Relaxed structures: SiSn

The crystal structure of SiSn was changed from Cm to CsCl type, wurtzite or zinc blende. The composition was held, and the atoms and the lattice relaxed within each structure's symmetry.

SiSn (Cm), relaxed in r2SCAN (VASP):
{"group": "Cm", "cell": {"a": 13.872, "b": 4.237, "c": 10.401, "beta": 118.72}, "sites": [["Si", "2a", 0.0051, 0, 0.5319], ["Si", "2a", 0.0941, 0.5, 0.8717], ["Si", "2a", 0.0994, 0.5, 0.6475], ["Si", "2a", 0.2832, 0.5, 0.6772], ["Si", "2a", 0.3163, 0.5, 0.4728], ["Sn", "2a", 0.0053, 0, 0.2826], ["Sn", "2a", 0.1838, 0, 0.0286], ["Sn", "2a", 0.2184, 0, 0.3203], ["Sn", "2a", 0.3913, 0, 0.8204], ["Sn", "2a", 0.4032, 0, 0.097]]}

SiSn (Cm), relaxed in PBE (GPAW):
{"group": "Cm", "cell": {"a": 13.972, "b": 4.272, "c": 10.482, "beta": 118.69}, "sites": [["Si", "2a", 0.0054, 0, 0.533], ["Si", "2a", 0.094, 0.5, 0.8711], ["Si", "2a", 0.0991, 0.5, 0.647], ["Si", "2a", 0.2828, 0.5, 0.6768], ["Si", "2a", 0.3166, 0.5, 0.4732], ["Sn", "2a", 0.0055, 0, 0.2836], ["Sn", "2a", 0.1835, 0, 0.0281], ["Sn", "2a", 0.2188, 0, 0.3206], ["Sn", "2a", 0.391, 0, 0.8197], ["Sn", "2a", 0.4033, 0, 0.0969]]}

SiSn (Cm), relaxed in r2SCAN+rVV10 (VASP):
{"group": "Cm", "cell": {"a": 13.836, "b": 4.229, "c": 10.379, "beta": 118.72}, "sites": [["Si", "2a", 0.0052, 0, 0.5326], ["Si", "2a", 0.0943, 0.5, 0.8715], ["Si", "2a", 0.0992, 0.5, 0.6471], ["Si", "2a", 0.2827, 0.5, 0.6768], ["Si", "2a", 0.3164, 0.5, 0.4729], ["Sn", "2a", 0.0053, 0, 0.2828], ["Sn", "2a", 0.184, 0, 0.0289], ["Sn", "2a", 0.2183, 0, 0.3199], ["Sn", "2a", 0.3912, 0, 0.8205], ["Sn", "2a", 0.4035, 0, 0.0971]]}

SiSn (Pm-3m), unstable to distortion according to a learned potential, relaxed in PBE (GPAW):
{"group": "Pm-3m", "cell": {"a": 3.501}, "sites": [["Si", "1b", 0.5, 0.5, 0.5], ["Sn", "1a", 0, 0, 0]]}

SiSn (Pm-3m), unstable to distortion according to a learned potential, relaxed in r2SCAN+rVV10 (VASP):
{"group": "Pm-3m", "cell": {"a": 3.468}, "sites": [["Si", "1b", 0.5, 0.5, 0.5], ["Sn", "1a", 0, 0, 0]]}

SiSn (P63mc), relaxed in r2SCAN+rVV10 (VASP):
{"group": "P6_3mc", "cell": {"a": 4.236, "c": 6.982}, "sites": [["Si", "2b", "1/3", "2/3", 0.3751], ["Sn", "2b", "1/3", "2/3", 0.0009]]}

SiSn (F-43m), relaxed in r2SCAN+rVV10 (VASP):
{"group": "F-43m", "cell": {"a": 6.01}, "sites": [["Si", "4d", 0.25, 0.25, 0.75], ["Sn", "4a", 0, 0, 0]]}
